Computed properties of Mo3GeSi5 (C2)

This crystal was modelled from Ta3GeSi5 (C2; itself made from TaSi2 by substitution) by replacing Ta by Mo.

PBEsol: plane-wave DFT (VASP), gave the structure
SevenNet-0: machine-learned potential, relaxed for itself
r2SCAN: meta-GGA DFT (GPAW), at the PBEsol geometry

Computing times, on virtual CPUs of a shared server
Method | k-points | One run
PBEsol (VASP) | 7×7×5 | not given
r2SCAN (GPAW) | 7×7×5 | 4.3 min on 8 CPUs
SevenNet-0 | n/a | under 1 s on 1 CPU
One run is the wall time to compute the 9-atom cell from scratch, at fixed geometry with those k-points, plus any analysis of its bands, orbitals and charges, which differs between methods.

The crystal is monoclinic (C2). Its primitive cell in JSON:
{"lattice_angstrom": [[2.3072, -3.9903, 0.0049], [2.3072, 3.9903, 0.0049], [0.0133, 0.0, 6.6029]], "species": ["Si", "Si", "Si", "Si", "Si", "Ge", "Mo", "Mo", "Mo"], "fractional": [[0.8363, 0.6719, 0.6675], [0.1647, 0.8353, 0.0], [0.6692, 0.831, 0.3377], [0.169, 0.3308, 0.6623], [0.3281, 0.1637, 0.3325], [0.8358, 0.1642, 0.0], [0.0009, 0.5036, 0.3355], [0.4995, 0.5005, 0.0], [0.4964, 0.9991, 0.6645]]}

Property | Method and value
Band gap (eV) | PBEsol gives 0.00, r2SCAN gives 0.12
Formation energy (eV/atom) | PBEsol gives −0.498, SevenNet-0 gives −0.463
Volume per atom (Å³) | PBEsol gives 13.51, SevenNet-0 gives 13.93
Bulk modulus (GPa) | SevenNet-0 gives 183

It has no band gap in PBEsol.

At 0 K, SevenNet-0 finds no imaginary vibration in a supercell of 72 atoms.